Relaxed structures: W2Mo2Se7Te

One point defect at a time was put into W2Mo2Se7Te: Te-on-Se antisite (site 6 of 7); Se vacancy (site 7 of 7); Se-on-W antisite (next to 5 Se and 1 Te). The perfect cell has 24 atoms. Its lattice was held, and the atoms relaxed.

W2Mo2Se7Te (Pm), relaxed in PBE+D3(BJ) (VASP):
{"group": "Pm", "cell": {"a": 5.721, "b": 3.307, "c": 12.92, "beta": 90.02}, "sites": [["Mo", "1a", 0.3338, 0, 0.7476], ["Mo", "1b", 0.8331, 0.5, 0.7469], ["Se", "1a", 0.3343, 0, 0.384], ["Se", "1a", 0.6662, 0, 0.6181], ["Se", "1a", 0.6685, 0, 0.8764], ["Se", "1b", 0.1655, 0.5, 0.8759], ["Se", "1b", 0.1673, 0.5, 0.6183], ["Se", "1b", 0.832, 0.5, 0.3868], ["Se", "1b", 0.833, 0.5, 0.1254], ["Te", "1a", 0.3333, 0, 0.1084], ["W", "1a", 0.6705, 0, 0.2558], ["W", "1b", 0.1625, 0.5, 0.2563]]}

A neutral Te-on-Se antisite (site 6 of 7) in W2Mo2Se7Te (Pm), 24-atom cell, relaxed in PBE+D3(BJ) (VASP):
24
Lattice="-5.7213 -3.3073 -0.0012 5.7213 -3.3073 0.0012 0.0028 3.3073 12.9199" pbc="T T T"
Te -1.911 -4.961 1.355
Te -1.904 -1.654 1.393
Se -4.76 -3.314 1.57
Se 0.962 -3.301 1.571
W -0.914 -3.329 3.267
W -3.859 -1.654 3.26
W 1.887 -1.654 3.268
W -0.914 0.022 3.267
Se 3.81 -1.654 4.925
Se 0.965 -3.307 4.962
Se 0.965 -0.001 4.962
Te -1.909 -1.654 5.133
Se -0.952 -3.316 8.014
Se -3.822 -1.654 8.01
Se 1.91 -1.654 8.004
Se -0.952 0.009 8.014
Mo 0.956 -3.304 9.674
Mo -1.91 -1.654 9.673
Mo 3.808 -1.654 9.684
Mo 0.957 -0.003 9.674
Se 1.897 -1.654 11.348
Se -0.948 -0.002 11.336
Se 4.774 0.002 11.337
Se 1.899 1.654 11.341

A neutral Se vacancy (site 7 of 7) in W2Mo2Se7Te (Pm), 24-atom cell, relaxed in PBE+D3(BJ) (VASP):
23
Lattice="-5.7213 -3.3073 -0.0012 5.7213 -3.3073 0.0012 0.0028 3.3073 12.9199" pbc="T T T"
Te -1.908 -4.962 1.409
Te -1.908 -1.652 1.409
Se -4.766 -3.307 1.632
Se 0.956 -3.307 1.63
W -0.931 -3.307 3.319
W -3.835 -1.653 3.317
W 1.886 -1.654 3.318
W -0.931 0 3.324
Se 0.957 -3.307 5.009
Se -1.91 -1.657 4.973
Se 3.811 -1.65 4.975
Se 0.961 0 5.008
Se -3.812 -1.662 7.982
Se 1.91 -1.646 7.983
Se -0.945 0 7.987
Mo 0.908 -3.307 9.637
Mo 0.96 0 9.64
Mo -1.884 -1.695 9.65
Mo 3.838 -1.613 9.651
Se 1.916 -1.686 11.296
Se -0.977 0 11.292
Se 4.777 0 11.312
Se 1.916 1.686 11.296

A neutral Se-on-W antisite (next to 5 Se and 1 Te) in W2Mo2Se7Te (Pm), 24-atom cell, spin-polarized, relaxed in PBE+D3(BJ) (VASP):
24
Lattice="-5.7213 -3.3073 -0.0012 5.7213 -3.3073 0.0012 0.0028 3.3073 12.9199" pbc="T T T"
Te -1.795 -1.654 1.321
Te -1.843 -4.961 1.452
Se -4.721 -3.412 1.533
Se 1 -3.202 1.534
W -0.847 -3.23 3.313
W 1.911 -1.654 3.307
W -0.847 -0.078 3.313
Se 1.183 -4.961 3.444
Se -1.93 -1.654 4.88
Se 3.868 -1.654 4.918
Se 0.971 -3.141 5.149
Se 0.971 -0.166 5.149
Se -0.943 -3.305 7.973
Se -3.796 -1.654 7.978
Se 1.934 -1.654 7.986
Se -0.943 -0.003 7.973
Mo 0.97 -3.308 9.639
Mo -1.891 -1.654 9.644
Mo 0.97 0.001 9.639
Mo 3.838 -1.654 9.652
Se 1.918 -1.654 11.309
Se -0.93 -0.005 11.307
Se 4.791 0.005 11.309
Se 1.918 1.654 11.315
